PbZnTe2 (P63mc)

This crystal was modelled from CdZnS2 (P63mc; itself made from ZnS by substitution) by replacing S by Te, then replacing Cd by Pb.

We optimised the atoms and lattice with plane-wave PBE in VASP, keeping the symmetry. We then ran the hybrid HSE06@PBE (GPAW) and r2SCAN (GPAW) on the result. For comparison we relaxed it with the machine-learned potential PET-OMat-S.

Computing times, on virtual CPUs of a shared server
Method | k-points | One run
PBE (VASP) | 6×6×2 | not given
r2SCAN (GPAW) | 6×6×2 | 15 min on 4 CPUs
HSE06@PBE (GPAW) | 3×3×1 | 2.5 min on 2 CPUs
PET-OMat-S | n/a | under 1 s on 1 CPU
One run is the wall time to compute the 8-atom cell from scratch, at fixed geometry with those k-points, plus any analysis of its bands, orbitals and charges, which differs between methods.

A machine-learned potential finds that this structure, once disturbed, distorts and gains at least 51 meV per atom. The HSE06@PBE k-mesh misses a band edge, which was reached by a step of 0.56 eV along the PBE bands. Spin-orbit coupling is left out of the properties listed below, though the crystal holds Pb and Te. In PBE, the valence edge lies off the points of symmetry and was only roughly located, which at times puts the hole mass 10% or more off.

{"space_group": "P63mc (No. 186)", "abc_angstrom": [4.451, 4.451, 17.651], "angles": [90, 90, 120], "sites": [["Te", "2b", 0.6667, 0.3333, 0.0411], ["Te", "2a", 0, 0, 0.3396], ["Zn", "2a", 0, 0, 0.4982], ["Pb", "2b", 0.6667, 0.3333, 0.2461]]}

Zn has 4 Te at 2.68 to 2.80 Å.

Band gap (eV): PBE gives 0.61, HSE06@PBE gives 0.97, r2SCAN gives 0.79
Formation energy (eV/atom): PBE gives −0.306, PET-OMat-S gives −0.320
Volume per atom (Å³): PBE gives 37.86, PET-OMat-S gives 37.86
Harmonic-mean electron mass (m_e): PBE gives 0.337
Harmonic-mean hole mass (m_e): PBE gives 0.45

In PBE the gap is indirect; the valence edge is mainly Te p. Local-orbital AM05 in the program SIESTA disagrees on the formation energy, giving −0.181 eV/atom.

At 0 K, PET-OMat-S finds a vibration that is very soft or unstable.